Relaxed structures: SnGe3SeTe3

In SnGe3SeTe3, one Sn atom in 4 was replaced by Cu, Ag or In. All runs used one cell of 32 atoms, in which the atoms and the lattice relaxed.

SnGe3SeTe3 (Pm), relaxed in rev-vdW-DF2 (CP2K):
{"group": "Pm", "cell": {"a": 7.411, "b": 4.267, "c": 7.804, "beta": 108.52}, "sites": [["Ge", "1a", 0.0163, 0, 0.9944], ["Ge", "1b", 0.5086, 0.5, 0.9853], ["Ge", "1b", 0.9879, 0.5, 0.4603], ["Se", "1a", 0.7834, 0, 0.2781], ["Sn", "1a", 0.5285, 0, 0.4855], ["Te", "1a", 0.2702, 0, 0.7833], ["Te", "1b", 0.2545, 0.5, 0.2654], ["Te", "1b", 0.7767, 0.5, 0.7898]]}

Cu substituting for Sn in SnGe3SeTe3 (Pm), 1 in 4, relaxed in r2SCAN (our DFT code):
32
Lattice="-5.5389 0 -7.0303 -2.4009 -8.2694 6.7837 -2.4009 8.2694 6.7837" pbc="T T T"
Ge -6.596 -2.06 -3.665
Ge -6.596 2.06 -3.665
Te -5.643 -4.137 -2.047
Te -5.625 0 -2.043
Te -5.643 4.137 -2.047
Ge -7.824 -4.225 -0.288
Ge -7.815 0 -0.344
Ge -7.824 4.225 -0.288
Ge -3.699 -2.054 -0.088
Ge -3.699 2.054 -0.088
Te -6.799 -6.255 1.344
Te -6.838 -2.088 1.314
Se -2.835 0 1.336
Te -6.838 2.088 1.314
Te -6.799 6.255 1.344
Se -2.856 -4.151 1.351
Se -2.856 4.151 1.351
Sn -4.991 -4.157 3.111
Ge -9.009 -2.076 3.094
Sn -4.992 0 3.09
Ge -9.009 2.076 3.094
Sn -4.991 4.157 3.111
Te -8.033 0 4.718
Te -3.97 -6.249 4.917
Te -3.943 -2.058 4.945
Te -3.943 2.058 4.945
Te -3.97 6.249 4.917
Ge -10.209 0 6.458
Ge -6.117 -2.017 6.754
Ge -6.117 2.017 6.754
Se -5.255 0 8.142
Cu -6.396 0 10.174

Cu substituting for Sn in SnGe3SeTe3 (Pm), 1 in 4, relaxed in PBEsol (our DFT code):
32
Lattice="-5.0484 0 -6.8602 -2.3821 -8.2633 6.7724 -2.3821 8.2633 6.7724" pbc="T T T"
Ge -6.157 -2.068 -3.504
Ge -6.157 2.068 -3.504
Te -5.17 -4.154 -1.89
Te -5.132 0 -1.888
Te -5.17 4.154 -1.89
Ge -7.359 0 -0.239
Ge -7.4 -4.274 -0.145
Ge -7.4 4.274 -0.145
Ge -3.547 -2.034 -0.007
Ge -3.547 2.034 -0.007
Te -6.393 -2.095 1.416
Se -2.576 0 1.421
Te -6.393 2.095 1.416
Te -6.324 -6.285 1.495
Te -6.324 6.285 1.495
Sn -4.772 -4.132 3.146
Sn -4.772 4.132 3.146
Ge -8.584 -2.06 3.208
Sn -4.784 0 3.153
Ge -8.584 2.06 3.208
Te -3.803 -6.28 4.939
Te -7.559 0 4.86
Te -3.803 6.28 4.939
Te -3.736 -2.072 5.02
Te -3.736 2.072 5.02
Ge -5.92 -2.039 6.833
Ge -5.92 2.039 6.833
Se -4.953 -4.146 8.188
Se -4.988 0 8.209
Se -4.953 4.146 8.188
Cu -6.304 0 10.13
Ge -4.737 0 13.445

Ag substituting for Sn in SnGe3SeTe3 (Pm), 1 in 4, relaxed in r2SCAN (our DFT code):
32
Lattice="-5.4001 0 -6.9737 -2.446 -8.2996 6.8049 -2.446 8.2996 6.8049" pbc="T T T"
Ge -6.477 -2.061 -3.597
Ge -6.477 2.061 -3.597
Te -5.545 -4.156 -1.974
Te -5.513 0 -1.968
Te -5.545 4.156 -1.974
Ge -7.724 0 -0.261
Ge -7.738 -4.254 -0.239
Ge -7.738 4.254 -0.239
Ge -3.628 -2.098 -0.034
Ge -3.628 2.098 -0.034
Se -2.795 -4.184 1.414
Te -6.76 -2.098 1.409
Se -2.786 0 1.383
Te -6.76 2.098 1.409
Se -2.795 4.184 1.414
Te -6.7 -6.309 1.455
Te -6.7 6.309 1.455
Sn -4.944 0 3.107
Sn -4.941 -4.174 3.158
Ge -8.933 -2.082 3.178
Ge -8.933 2.082 3.178
Sn -4.941 4.174 3.158
Te -7.967 0 4.817
Te -3.959 -6.277 4.994
Te -3.894 -2.063 4.998
Te -3.894 2.063 4.998
Te -3.959 6.277 4.994
Ge -10.151 0 6.534
Ge -6.061 -1.988 6.8
Ge -6.061 1.988 6.8
Se -5.184 0 8.175
Ag -7.226 0 9.916

Ag substituting for Sn in SnGe3SeTe3 (Pm), 1 in 4, relaxed in PBEsol (our DFT code):
32
Lattice="-4.8677 0 -6.7541 -2.4622 -8.343 6.7899 -2.4622 8.343 6.7899" pbc="T T T"
Ge -6.011 -2.099 -3.411
Ge -6.011 2.099 -3.411
Te -5.038 -4.21 -1.757
Te -5.001 0 -1.787
Te -5.038 4.21 -1.757
Ge -3.475 -2.066 0.077
Ge -3.475 2.066 0.077
Te -6.305 -2.124 1.548
Se -2.536 0 1.528
Te -6.305 2.124 1.548
Te -6.248 -6.358 1.63
Te -6.248 6.358 1.63
Sn -4.759 -4.185 3.183
Sn -4.793 0 3.186
Sn -4.759 4.185 3.183
Ge -8.493 -2.073 3.342
Ge -8.493 2.073 3.342
Te -3.803 -6.366 5.031
Te -7.5 0 5.038
Te -3.803 6.366 5.031
Te -3.734 -2.111 5.102
Te -3.734 2.111 5.102
Ge -2.445 -4.314 6.634
Ge -2.406 0 6.615
Ge -2.445 4.314 6.634
Ge -5.905 -2.03 6.909
Ge -5.905 2.03 6.909
Se -4.992 -4.196 8.311
Se -4.934 0 8.287
Se -4.992 4.196 8.311
Ag -7.091 0 9.882
Ge -4.909 0 13.428

Ag substituting for Sn in SnGe3SeTe3 (Pm), 1 in 4, relaxed in rev-vdW-DF2 (CP2K):
32
Lattice="-5.2692 0 -7.0346 -2.4893 -8.4497 6.9438 -2.4893 8.4497 6.9438" pbc="T T T"
Ge -6.398 -2.109 -3.597
Ge -6.398 2.109 -3.597
Te -5.423 -4.247 -1.928
Te -5.377 0 -1.937
Te -5.423 4.247 -1.928
Ge -7.702 -4.364 -0.194
Ge -7.668 0 -0.221
Ge -7.702 4.364 -0.194
Ge -3.617 -2.111 0.017
Ge -3.617 2.111 0.017
Te -6.684 -2.145 1.482
Se -2.695 0 1.477
Te -6.684 2.145 1.482
Te -6.619 -6.434 1.563
Te -6.619 6.434 1.563
Sn -4.938 -4.239 3.232
Sn -4.95 0 3.195
Sn -4.938 4.239 3.232
Ge -8.901 -2.113 3.298
Ge -8.901 2.113 3.298
Te -7.898 0 4.997
Te -3.96 -6.422 5.097
Te -3.901 -2.111 5.15
Te -3.901 2.111 5.15
Te -3.96 6.422 5.097
Ge -10.158 0 6.729
Ge -6.09 -2.039 7.013
Ge -6.09 2.039 7.013
Se -5.193 -4.217 8.435
Se -5.146 0 8.423
Se -5.193 4.217 8.435
Ag -7.327 0 10.085

In substituting for Sn in SnGe3SeTe3 (Pm), 1 in 4, relaxed in r2SCAN (our DFT code):
32
Lattice="-5.4308 0 -7.0505 -2.4067 -8.3572 6.8457 -2.4067 8.3572 6.8457" pbc="T T T"
Ge -6.468 -2.079 -3.66
Ge -6.468 2.079 -3.66
Te -5.533 -4.176 -2.025
Te -5.481 0 -2.042
Te -5.533 4.176 -2.025
Ge -7.728 -4.19 -0.291
Ge -7.704 0 -0.284
Ge -7.728 4.19 -0.291
Ge -3.625 -2.103 -0.019
Ge -3.625 2.103 -0.019
Te -6.713 -6.293 1.382
Se -2.774 -4.18 1.403
Te -6.728 -2.094 1.368
Se -2.796 0 1.403
Te -6.728 2.094 1.368
Se -2.774 4.18 1.403
Te -6.713 6.293 1.382
Sn -4.954 0 3.147
Sn -4.929 -4.194 3.168
Ge -8.883 -2.086 3.197
Ge -8.883 2.086 3.197
Sn -4.929 4.194 3.168
Te -7.935 0 4.838
Te -3.885 -6.278 5.028
Te -3.858 -2.092 5.026
Te -3.858 2.092 5.026
Te -3.885 6.278 5.028
Ge -10.132 0 6.56
Ge -6.005 -2.072 6.817
Ge -6.005 2.072 6.817
Se -5.131 0 8.198
In -7.342 0 9.959

In substituting for Sn in SnGe3SeTe3 (Pm), 1 in 4, relaxed in PBEsol (our DFT code):
32
Lattice="-5.0095 0 -6.9458 -2.3817 -8.3034 6.8686 -2.3817 8.3034 6.8686" pbc="T T T"
Ge -6.092 -2.073 -3.54
Ge -6.092 2.073 -3.54
Te -5.117 -4.164 -1.893
Te -5.081 0 -1.895
Te -5.117 4.164 -1.893
Ge -3.482 -2.067 0.049
Ge -3.482 2.067 0.049
Te -6.314 -6.246 1.468
Te -6.327 -2.087 1.466
Se -2.533 0 1.469
Te -6.327 2.087 1.466
Te -6.314 6.246 1.468
Sn -4.751 -4.16 3.189
Sn -4.768 0 3.185
Sn -4.751 4.16 3.189
Ge -8.489 -2.069 3.314
Ge -8.489 2.069 3.314
Te -7.49 0 4.982
Te -3.707 -6.238 5.096
Te -3.691 -2.078 5.095
Te -3.691 2.078 5.095
Te -3.707 6.238 5.096
Ge -2.372 -4.176 6.752
Ge -2.351 0 6.751
Ge -2.372 4.176 6.752
Ge -5.852 -2.07 6.916
Ge -5.852 2.07 6.916
Se -4.908 -4.16 8.333
Se -4.881 0 8.298
Se -4.908 4.16 8.333
In -7.117 0 10.033
Ge -4.746 0 13.614

In substituting for Sn in SnGe3SeTe3 (Pm), 1 in 4, relaxed in rev-vdW-DF2 (CP2K):
32
Lattice="-5.3231 0 -7.1207 -2.447 -8.5059 6.9816 -2.447 8.5059 6.9816" pbc="T T T"
Ge -6.415 -2.117 -3.684
Ge -6.415 2.117 -3.684
Te -5.438 -4.253 -1.993
Te -5.38 0 -2.016
Te -5.438 4.253 -1.993
Ge -7.714 -4.281 -0.243
Ge -7.682 0 -0.243
Ge -7.714 4.281 -0.243
Ge -3.622 -2.133 0.033
Ge -3.622 2.133 0.033
Te -6.674 -2.137 1.441
Te -6.674 2.137 1.441
Te -6.652 -6.41 1.456
Se -2.708 0 1.482
Te -6.652 6.41 1.456
Sn -4.935 -4.266 3.242
Sn -4.964 0 3.226
Sn -4.935 4.266 3.242
Ge -8.872 -2.123 3.313
Ge -8.872 2.123 3.313
Te -7.878 0 5.005
Te -3.89 -6.396 5.149
Te -3.89 6.396 5.149
Te -3.863 -2.13 5.15
Te -3.863 2.13 5.15
Ge -10.156 0 6.74
Ge -6.044 -2.117 6.998
Ge -6.044 2.117 6.998
Se -5.09 0 8.412
Se -5.138 -4.254 8.46
Se -5.138 4.254 8.46
In -7.361 0 10.17
